Crystal record: Al9Y3N2 (P-3m1)

This crystal was built from Sc9In3N2 (P-3m1) by replacing Sc by Al, then replacing In by Y.

Method
The geometry is from r2SCAN (our DFT code, 500 eV cutoff) under symmetry constraints. Values from the hybrid HSE06 (our DFT code), PBEsol (VASP) and PBEsol+SOC (our DFT code) follow a separate relaxation.

Computing times, on virtual CPUs of a shared Intel Xeon server
Method | k-points | One run
r2SCAN (our DFT code) | 6×6×4 | 2.7 min on 1 CPU
r2SCAN (VASP) | 6×6×4 | not given
PBEsol (VASP) | 6×6×4 | not given
PBEsol+SOC (our DFT code) | 6×6×4 | 4.1 min on 1 CPU
MS-B86bl (VASP) | 6×6×4 | not given
r2SCAN+D3(BJ) (our DFT code) | 6×6×4 | 2.2 min on 1 CPU
HSEsol (our DFT code) | 6×6×4 | 2.4 min on 4 CPUs
HSE06 (our DFT code) | 6×6×4 | 2.9 min on 4 CPUs
One run is the wall time to compute the 14-atom cell from scratch, at fixed geometry with those k-points, plus any analysis of its bands, orbitals and charges, which differs between methods.

A machine-learned potential finds that this structure, once disturbed, distorts and gains at least 105 meV per atom. HSE06 tends to make a metal's bands too wide and its moments too large, so a GGA is often nearer to measurement. The density of states is a broadened average over interpolated bands, and can be 20% or more from the value at the Fermi level itself.

Properties
Property | r2SCAN | HSE06 | PBEsol | PBEsol+SOC
Formation energy (eV/atom) | −0.378 | −0.359 | −0.382 | −0.371
Volume per atom (Å³) | 18.49 | 18.48 | 18.21 | 18.21
Bulk modulus (GPa) | n/a | 86 | n/a | n/a
Density of states within 0.4 eV of E_F (states/eV per atom) | 0.42 | 0.36 | 0.46 | 0.46
Highest phonon at Γ (cm⁻¹) | n/a | 725 | n/a | n/a

It has no band gap in r2SCAN, and the states at the Fermi level are mainly Al p and Y d. It has none in HSEsol or HSE06 either. The machine-learned potential SevenNet-l3i5 disagrees on the bulk modulus, giving 47 GPa.

Stability
At 0 K, HSE06 finds it unstable, with imaginary vibration at the zone centre (down to 237i cm⁻¹).

Structure
The crystal is trigonal, P-3m1 (No. 164), with a = 6.296 Å, c = 7.540 Å. Its sites are N 2d (2/3, 1/3, 0.049); Al 3e (0, 1/2, 0), 6i (0.1546, 0.3093, 0.335); Y 1a (0, 0, 0), 2d (2/3, 1/3, 0.347).